Computed properties of Ga5AlP4Sb2 (P3m1)

This crystal was modelled from Ga5AlAs4Sb2 (P3m1; itself made from GaAs by substitution) by replacing As by P.

Method
We optimised the atoms and lattice with plane-wave r2SCAN in VASP, keeping the symmetry. We then ran the hybrid HSE06 (VASP) on the result. For comparison we relaxed it with PBEsol (VASP) and the machine-learned potential PET-OMAD-S.

Computing times, on virtual CPUs of a shared Intel Xeon server
Method | k-points | One run
r2SCAN (VASP) | 7×7×1 | 5.1 min on 1 CPU
PBEsol (VASP) | 7×7×1 | 2.3 min on 1 CPU
r2SCAN-L (VASP) | 7×7×1 | 4 min on 1 CPU
HSE06 (VASP) | 4×4×1 | 4.6 min on 12 CPUs
PET-OMAD-S | n/a | under 1 s on 1 CPU
One run is the wall time to compute the 12-atom cell from scratch, at fixed geometry with those k-points, plus any analysis of its bands, orbitals and charges, which differs between methods.

Spin-orbit coupling is left out of the properties listed below, though the crystal holds Sb. The formation energy's elemental references include orthorhombic P.

Properties
Property | r2SCAN | HSE06 | PBEsol | PET-OMAD-S
Band gap (eV) | 0.00 | 0.18 | 0.00 | n/a
Formation energy (eV/atom) | −0.361 | n/a | −0.248 | −0.267
Volume per atom (Å³) | 23.00 | n/a | 22.79 | 22.71
Bulk modulus (GPa) | n/a | n/a | n/a | 65

It has no band gap in r2SCAN.

Stability
At 0 K, PET-OMAD-S finds a vibration that is very soft or unstable.

Structure
The crystal is trigonal, P3m1 (No. 156), with a = 4.003 Å, c = 19.882 Å. Its sites are Al 1b (1/3, 2/3, 0.8273); Ga 1a (0, 0, 0.3286), 1b (1/3, 2/3, 0.1720), 1a (0, 0, 0.6724), 1b (1/3, 2/3, 0.4850), 1a (0, 0, 0.0163); P 1a (0, 0, 0.1346), 1b (1/3, 2/3, 0.2916), 1a (0, 0, 0.4486), 1a (0, 0, 0.7915); Sb 1b (1/3, 2/3, 0.6186), 1b (1/3, 2/3, 0.9617). Al has 3 P at 2.42 and 1 Sb at 2.67 Å.